Relaxed structures: AlAsO4

Biaxial strain was applied to AlAsO4 in the (001) plane. Positive strain is tensile. The atoms and the rest of the lattice relaxed, so that the only stress is the imposed one.

AlAsO4 (I-4), relaxed in MS-PBEl (VASP):
{"group": "I-4", "cell": {"a": 5.176, "c": 7.635}, "sites": [["Al", "2a", 0, 0, 0], ["As", "2d", 0, 0.5, 0.75], ["O", "8g", 0.1232, 0.2572, 0.8744]]}

AlAsO4 (I-4), +1% biaxial strain in the (001) plane, relaxed in HSE06 (VASP) (doubtful: two programs disagree under PBEsol):
{"group": "I-4", "cell": {"a": 5.213, "c": 7.554}, "sites": [["Al", "2a", 0, 0, 0], ["As", "2d", 0, 0.5, 0.75], ["O", "8g", 0.111, 0.2581, 0.8742]]}

AlAsO4 (I-4), +1% biaxial strain in the (001) plane, relaxed in PBEsol (Quantum ESPRESSO) (doubtful: two programs disagree under PBEsol):
{"group": "I-4", "cell": {"a": 5.165, "c": 7.498}, "sites": [["Al", "2a", 0, 0, 0], ["As", "2d", 0, 0.5, 0.75], ["O", "8g", 0.1234, 0.2589, 0.8747]]}

AlAsO4 (I-4), +1% biaxial strain in the (001) plane, relaxed in r2SCAN (VASP) (doubtful: two programs disagree under PBEsol):
{"group": "I-4", "cell": {"a": 5.144, "c": 7.518}, "sites": [["Al", "2a", 0, 0, 0], ["As", "2d", 0, 0.5, 0.75], ["O", "8g", 0.1233, 0.2581, 0.8746]]}

AlAsO4 (I-4), +1% biaxial strain in the (001) plane, relaxed in MS-PBEl (VASP):
{"group": "I-4", "cell": {"a": 5.229, "c": 7.582}, "sites": [["Al", "2a", 0, 0, 0], ["As", "2d", 0, 0.5, 0.75], ["O", "8g", 0.1189, 0.2574, 0.8747]]}

AlAsO4 (I-4), +2% biaxial strain in the (001) plane, relaxed in HSE06 (VASP) (doubtful: two programs disagree under PBEsol):
{"group": "I-4", "cell": {"a": 5.264, "c": 7.519}, "sites": [["Al", "2a", 0, 0, 0], ["As", "2d", 0, 0.5, 0.75], ["O", "8g", 0.1058, 0.2582, 0.8744]]}

AlAsO4 (I-4), +2% biaxial strain in the (001) plane, relaxed in PBEsol (Quantum ESPRESSO) (doubtful: two programs disagree under PBEsol):
{"group": "I-4", "cell": {"a": 5.216, "c": 7.449}, "sites": [["Al", "2a", 0, 0, 0], ["As", "2d", 0, 0.5, 0.75], ["O", "8g", 0.119, 0.2591, 0.875]]}

AlAsO4 (I-4), +2% biaxial strain in the (001) plane, relaxed in r2SCAN (VASP) (doubtful: two programs disagree under PBEsol):
{"group": "I-4", "cell": {"a": 5.195, "c": 7.469}, "sites": [["Al", "2a", 0, 0, 0], ["As", "2d", 0, 0.5, 0.75], ["O", "8g", 0.1189, 0.2584, 0.8749]]}

AlAsO4 (I-4), +2% biaxial strain in the (001) plane, relaxed in MS-PBEl (VASP):
{"group": "I-4", "cell": {"a": 5.28, "c": 7.529}, "sites": [["Al", "2a", 0, 0, 0], ["As", "2d", 0, 0.5, 0.75], ["O", "8g", 0.1145, 0.2577, 0.8751]]}

AlAsO4 (I-4), +3% biaxial strain in the (001) plane, relaxed in HSE06 (VASP) (doubtful: two programs disagree under PBEsol):
{"group": "I-4", "cell": {"a": 5.316, "c": 7.47}, "sites": [["Al", "2a", 0, 0, 0], ["As", "2d", 0, 0.5, 0.75], ["O", "8g", 0.1009, 0.2585, 0.8747]]}

AlAsO4 (I-4), +3% biaxial strain in the (001) plane, relaxed in PBEsol (Quantum ESPRESSO) (doubtful: two programs disagree under PBEsol):
{"group": "I-4", "cell": {"a": 5.268, "c": 7.398}, "sites": [["Al", "2a", 0, 0, 0], ["As", "2d", 0, 0.5, 0.75], ["O", "8g", 0.1146, 0.2594, 0.8754]]}

AlAsO4 (I-4), +3% biaxial strain in the (001) plane, relaxed in r2SCAN (VASP) (doubtful: two programs disagree under PBEsol):
{"group": "I-4", "cell": {"a": 5.246, "c": 7.42}, "sites": [["Al", "2a", 0, 0, 0], ["As", "2d", 0, 0.5, 0.75], ["O", "8g", 0.1144, 0.2586, 0.8753]]}

AlAsO4 (I-4), +3% biaxial strain in the (001) plane, relaxed in MS-PBEl (VASP):
{"group": "I-4", "cell": {"a": 5.332, "c": 7.475}, "sites": [["Al", "2a", 0, 0, 0], ["As", "2d", 0, 0.5, 0.75], ["O", "8g", 0.1102, 0.258, 0.8754]]}

AlAsO4 (I-4), +3% biaxial strain in the (001) plane, other dimensions held, relaxed in HSE06 (VASP) (doubtful: two programs disagree under PBEsol):
{"group": "I-4", "cell": {"a": 5.316, "c": 7.604}, "sites": [["Al", "2a", 0, 0, 0], ["As", "2d", 0, 0.5, 0.75], ["O", "8g", 0.0957, 0.2578, 0.8739]]}

AlAsO4 (I-4), +3% biaxial strain in the (001) plane, other dimensions held, relaxed in PBEsol (Quantum ESPRESSO) (doubtful: two programs disagree under PBEsol):
{"group": "I-4", "cell": {"a": 5.268, "c": 7.551}, "sites": [["Al", "2a", 0, 0, 0], ["As", "2d", 0, 0.5, 0.75], ["O", "8g", 0.1091, 0.2585, 0.8744]]}

AlAsO4 (I-4), +3% biaxial strain in the (001) plane, other dimensions held, relaxed in r2SCAN (VASP) (doubtful: two programs disagree under PBEsol):
{"group": "I-4", "cell": {"a": 5.246, "c": 7.569}, "sites": [["Al", "2a", 0, 0, 0], ["As", "2d", 0, 0.5, 0.75], ["O", "8g", 0.109, 0.2578, 0.8744]]}

AlAsO4 (I-4), +3% biaxial strain in the (001) plane, other dimensions held, relaxed in MS-PBEl (VASP):
{"group": "I-4", "cell": {"a": 5.332, "c": 7.635}, "sites": [["Al", "2a", 0, 0, 0], ["As", "2d", 0, 0.5, 0.75], ["O", "8g", 0.1044, 0.2572, 0.8745]]}
